Relaxed structures: Al2BAs3

Biaxial strain was applied to Al2BAs3 in the (100) plane. Positive strain is tensile. Indices refer to the conventional cell of the ordered crystal (Imm2). The atoms and the rest of the lattice relaxed, so that the only stress is the imposed one.

Al2BAs3 (Imm2), relaxed in PBEsol (Quantum ESPRESSO):
{"group": "Imm2", "cell": {"a": 3.751, "b": 11.401, "c": 5.459}, "sites": [["Al", "4d", 0, 0.3372, 0.9985], ["As", "2b", 0, 0.5, 0.7026], ["As", "4d", 0, 0.1498, 0.7778], ["B", "2a", 0, 0, 0.9947]]}

Al2BAs3 (Imm2), relaxed in PBEsol+D3 (GPAW):
{"group": "Imm2", "cell": {"a": 3.734, "b": 11.365, "c": 5.446}, "sites": [["Al", "4d", 0, 0.3372, 0.998], ["As", "2b", 0, 0.5, 0.7025], ["As", "4d", 0, 0.1498, 0.7781], ["B", "2a", 0, 0, 0.9953]]}

Al2BAs3 (Imm2), relaxed in TM (VASP):
{"group": "Imm2", "cell": {"a": 3.741, "b": 11.377, "c": 5.449}, "sites": [["Al", "4d", 0, 0.3372, 0.0018], ["As", "2b", 0, 0.5, 0.2971], ["As", "4d", 0, 0.1499, 0.2223], ["B", "2a", 0, 0, 0.0047]]}

Al2BAs3 (Imm2), relaxed in HSE03 (VASP):
{"group": "Imm2", "cell": {"a": 3.758, "b": 11.419, "c": 5.466}, "sites": [["Al", "4d", 0, 0.3371, 0.0011], ["As", "2b", 0, 0.5, 0.2962], ["As", "4d", 0, 0.1501, 0.2229], ["B", "2a", 0, 0, 0.0058]]}

Al2BAs3 (Imm2), -0.5% biaxial strain in the (100) plane, relaxed in PBEsol (Quantum ESPRESSO):
{"group": "Imm2", "cell": {"a": 3.761, "b": 11.344, "c": 5.432}, "sites": [["Al", "4d", 0, 0.3372, 0.001], ["As", "2b", 0, 0.5, 0.2978], ["As", "4d", 0, 0.1498, 0.2227], ["B", "2a", 0, 0, 0.0049]]}

Al2BAs3 (Imm2), -0.5% biaxial strain in the (100) plane, relaxed in PBEsol+D3 (GPAW):
{"group": "Imm2", "cell": {"a": 3.745, "b": 11.309, "c": 5.419}, "sites": [["Al", "4d", 0, 0.3373, 0.9985], ["As", "2b", 0, 0.5, 0.702], ["As", "4d", 0, 0.1498, 0.7776], ["B", "2a", 0, 0, 0.9958]]}

Al2BAs3 (Imm2), -0.5% biaxial strain in the (100) plane, relaxed in r2SCAN (VASP):
{"group": "Imm2", "cell": {"a": 3.78, "b": 11.368, "c": 5.436}, "sites": [["Al", "4d", 0, 0.3371, 0.9997], ["As", "2b", 0, 0.5, 0.7048], ["As", "4d", 0, 0.1507, 0.7759], ["B", "2a", 0, 0, 0.994]]}

Al2BAs3 (Imm2), -0.5% biaxial strain in the (100) plane, relaxed in TM (VASP):
{"group": "Imm2", "cell": {"a": 3.751, "b": 11.32, "c": 5.422}, "sites": [["Al", "4d", 0, 0.3373, 0.9987], ["As", "2b", 0, 0.5, 0.7025], ["As", "4d", 0, 0.15, 0.7772], ["B", "2a", 0, 0, 0.9957]]}

Al2BAs3 (Imm2), -0.5% biaxial strain in the (100) plane, relaxed in HSE06 (VASP):
{"group": "Imm2", "cell": {"a": 3.764, "b": 11.351, "c": 5.435}, "sites": [["Al", "4d", 0, 0.3372, 0.9993], ["As", "2b", 0, 0.5, 0.7034], ["As", "4d", 0, 0.1502, 0.7767], ["B", "2a", 0, 0, 0.9947]]}

Al2BAs3 (Imm2), -0.5% biaxial strain in the (100) plane, relaxed in HSE03 (VASP):
{"group": "Imm2", "cell": {"a": 3.768, "b": 11.361, "c": 5.439}, "sites": [["Al", "4d", 0, 0.3372, 0.9993], ["As", "2b", 0, 0.5, 0.7034], ["As", "4d", 0, 0.1502, 0.7767], ["B", "2a", 0, 0, 0.9946]]}

Al2BAs3 (Imm2), +0.5% biaxial strain in the (100) plane, relaxed in PBEsol (Quantum ESPRESSO):
{"group": "Imm2", "cell": {"a": 3.742, "b": 11.458, "c": 5.487}, "sites": [["Al", "4d", 0, 0.3371, 0.0019], ["As", "2b", 0, 0.5, 0.2971], ["As", "4d", 0, 0.1497, 0.2217], ["B", "2a", 0, 0, 0.0057]]}

Al2BAs3 (Imm2), +0.5% biaxial strain in the (100) plane, relaxed in PBEsol+D3 (GPAW):
{"group": "Imm2", "cell": {"a": 3.724, "b": 11.422, "c": 5.474}, "sites": [["Al", "4d", 0, 0.3372, 0.9976], ["As", "2b", 0, 0.5, 0.7028], ["As", "4d", 0, 0.1497, 0.7785], ["B", "2a", 0, 0, 0.9949]]}

Al2BAs3 (Imm2), +0.5% biaxial strain in the (100) plane, relaxed in r2SCAN (VASP):
{"group": "Imm2", "cell": {"a": 3.762, "b": 11.482, "c": 5.491}, "sites": [["Al", "4d", 0, 0.337, 0.9989], ["As", "2b", 0, 0.5, 0.7054], ["As", "4d", 0, 0.1506, 0.7767], ["B", "2a", 0, 0, 0.9933]]}

Al2BAs3 (Imm2), +0.5% biaxial strain in the (100) plane, relaxed in TM (VASP):
{"group": "Imm2", "cell": {"a": 3.73, "b": 11.434, "c": 5.476}, "sites": [["Al", "4d", 0, 0.3371, 0.9978], ["As", "2b", 0, 0.5, 0.7033], ["As", "4d", 0, 0.1499, 0.7782], ["B", "2a", 0, 0, 0.9948]]}

Al2BAs3 (Imm2), +0.5% biaxial strain in the (100) plane, relaxed in HSE06 (VASP):
{"group": "Imm2", "cell": {"a": 3.745, "b": 11.466, "c": 5.489}, "sites": [["Al", "4d", 0, 0.3371, 0.9985], ["As", "2b", 0, 0.5, 0.704], ["As", "4d", 0, 0.1501, 0.7776], ["B", "2a", 0, 0, 0.994]]}

Al2BAs3 (Imm2), +0.5% biaxial strain in the (100) plane, relaxed in HSE03 (VASP):
{"group": "Imm2", "cell": {"a": 3.749, "b": 11.476, "c": 5.493}, "sites": [["Al", "4d", 0, 0.3371, 0.0015], ["As", "2b", 0, 0.5, 0.296], ["As", "4d", 0, 0.1501, 0.2225], ["B", "2a", 0, 0, 0.0061]]}

Al2BAs3 (Imm2), +1% biaxial strain in the (100) plane, relaxed in PBEsol (Quantum ESPRESSO):
{"group": "Imm2", "cell": {"a": 3.733, "b": 11.515, "c": 5.514}, "sites": [["Al", "4d", 0, 0.337, 0.9977], ["As", "2b", 0, 0.5, 0.7031], ["As", "4d", 0, 0.1497, 0.7787], ["B", "2a", 0, 0, 0.9939]]}

Al2BAs3 (Imm2), +1% biaxial strain in the (100) plane, relaxed in PBEsol+D3 (GPAW):
{"group": "Imm2", "cell": {"a": 3.715, "b": 11.479, "c": 5.501}, "sites": [["Al", "4d", 0, 0.3371, 0.0028], ["As", "2b", 0, 0.5, 0.2969], ["As", "4d", 0, 0.1497, 0.221], ["B", "2a", 0, 0, 0.0055]]}

Al2BAs3 (Imm2), +1% biaxial strain in the (100) plane, relaxed in r2SCAN (VASP):
{"group": "Imm2", "cell": {"a": 3.753, "b": 11.539, "c": 5.518}, "sites": [["Al", "4d", 0, 0.3369, 0.9986], ["As", "2b", 0, 0.5, 0.7057], ["As", "4d", 0, 0.1505, 0.7771], ["B", "2a", 0, 0, 0.993]]}

Al2BAs3 (Imm2), +1% biaxial strain in the (100) plane, relaxed in TM (VASP):
{"group": "Imm2", "cell": {"a": 3.721, "b": 11.491, "c": 5.503}, "sites": [["Al", "4d", 0, 0.3371, 0.9974], ["As", "2b", 0, 0.5, 0.7036], ["As", "4d", 0, 0.1498, 0.7786], ["B", "2a", 0, 0, 0.9944]]}

Al2BAs3 (Imm2), +1% biaxial strain in the (100) plane, relaxed in HSE06 (VASP):
{"group": "Imm2", "cell": {"a": 3.736, "b": 11.523, "c": 5.517}, "sites": [["Al", "4d", 0, 0.337, 0.9981], ["As", "2b", 0, 0.5, 0.7043], ["As", "4d", 0, 0.1501, 0.7779], ["B", "2a", 0, 0, 0.9936]]}

Al2BAs3 (Imm2), +1% biaxial strain in the (100) plane, relaxed in HSE03 (VASP):
{"group": "Imm2", "cell": {"a": 3.741, "b": 11.533, "c": 5.521}, "sites": [["Al", "4d", 0, 0.337, 0.9982], ["As", "2b", 0, 0.5, 0.7043], ["As", "4d", 0, 0.1501, 0.7779], ["B", "2a", 0, 0, 0.9935]]}

Al2BAs3 (Imm2), +1% biaxial strain in the (100) plane, other dimensions held, relaxed in PBEsol (Quantum ESPRESSO):
{"group": "Imm2", "cell": {"a": 3.751, "b": 11.515, "c": 5.514}, "sites": [["Al", "4d", 0, 0.3371, 0.0018], ["As", "2b", 0, 0.5, 0.297], ["As", "4d", 0, 0.1497, 0.2216], ["B", "2a", 0, 0, 0.0062]]}

Al2BAs3 (Imm2), +1% biaxial strain in the (100) plane, other dimensions held, relaxed in PBEsol+D3 (GPAW):
{"group": "Imm2", "cell": {"a": 3.734, "b": 11.479, "c": 5.501}, "sites": [["Al", "4d", 0, 0.3372, 0.0023], ["As", "2b", 0, 0.5, 0.297], ["As", "4d", 0, 0.1497, 0.2214], ["B", "2a", 0, 0, 0.0056]]}

Al2BAs3 (Imm2), +1% biaxial strain in the (100) plane, other dimensions held, relaxed in r2SCAN (VASP):
{"group": "Imm2", "cell": {"a": 3.771, "b": 11.539, "c": 5.518}, "sites": [["Al", "4d", 0, 0.337, 0.999], ["As", "2b", 0, 0.5, 0.7056], ["As", "4d", 0, 0.1506, 0.7768], ["B", "2a", 0, 0, 0.9929]]}

Al2BAs3 (Imm2), +1% biaxial strain in the (100) plane, other dimensions held, relaxed in TM (VASP):
{"group": "Imm2", "cell": {"a": 3.74, "b": 11.491, "c": 5.503}, "sites": [["Al", "4d", 0, 0.3371, 0.9979], ["As", "2b", 0, 0.5, 0.7034], ["As", "4d", 0, 0.1499, 0.7783], ["B", "2a", 0, 0, 0.9943]]}

Al2BAs3 (Imm2), +1% biaxial strain in the (100) plane, other dimensions held, relaxed in HSE06 (VASP):
{"group": "Imm2", "cell": {"a": 3.754, "b": 11.523, "c": 5.517}, "sites": [["Al", "4d", 0, 0.3371, 0.9986], ["As", "2b", 0, 0.5, 0.7041], ["As", "4d", 0, 0.1501, 0.7776], ["B", "2a", 0, 0, 0.9935]]}

Al2BAs3 (Imm2), +1% biaxial strain in the (100) plane, other dimensions held, relaxed in HSE03 (VASP):
{"group": "Imm2", "cell": {"a": 3.758, "b": 11.533, "c": 5.521}, "sites": [["Al", "4d", 0, 0.3371, 0.0014], ["As", "2b", 0, 0.5, 0.2958], ["As", "4d", 0, 0.1501, 0.2224], ["B", "2a", 0, 0, 0.0066]]}
